Relaxed structures: SmPd2Ga2

A uniaxial stress strained SmPd2Ga2 along [100]. Positive strain is tensile. The atoms and the rest of the lattice relaxed, so that the only stress is the imposed one.

SmPd2Ga2 (I4/mmm), spin-polarized, relaxed in PBE (VASP):
{"group": "I4/mmm", "cell": {"a": 4.256, "c": 10.818}, "sites": [["Ga", "4e", 0, 0, 0.3782], ["Pd", "4d", 0, 0.5, 0.25], ["Sm", "2a", 0, 0, 0]]}

SmPd2Ga2 (I4/mmm), -0.8% uniaxial strain along [100], spin-polarized, relaxed in PBE (VASP):
{"group": "Immm", "cell": {"a": 4.222, "b": 4.259, "c": 10.874}, "sites": [["Ga", "4i", 0, 0, 0.3787], ["Pd", "4j", 0, 0.5, 0.2509], ["Sm", "2a", 0, 0, 0]]}

SmPd2Ga2 (I4/mmm), -1.6% uniaxial strain along [100], spin-polarized, relaxed in PBE (VASP):
{"group": "Immm", "cell": {"a": 4.188, "b": 4.263, "c": 10.931}, "sites": [["Ga", "4i", 0, 0, 0.3791], ["Pd", "4j", 0, 0.5, 0.2518], ["Sm", "2a", 0, 0, 0]]}

SmPd2Ga2 (I4/mmm), -2.4% uniaxial strain along [100], spin-polarized, relaxed in PBE (VASP):
{"group": "Immm", "cell": {"a": 4.154, "b": 4.269, "c": 10.982}, "sites": [["Ga", "4i", 0, 0, 0.3795], ["Pd", "4j", 0, 0.5, 0.2527], ["Sm", "2a", 0, 0, 0]]}

SmPd2Ga2 (I4/mmm), -2.4% uniaxial strain along [100], other dimensions held, spin-polarized, relaxed in PBE (VASP):
{"group": "Immm", "cell": {"a": 4.154, "b": 4.256, "c": 10.818}, "sites": [["Ga", "4i", 0, 0, 0.3799], ["Pd", "4j", 0, 0.5, 0.2524], ["Sm", "2a", 0, 0, 0]]}
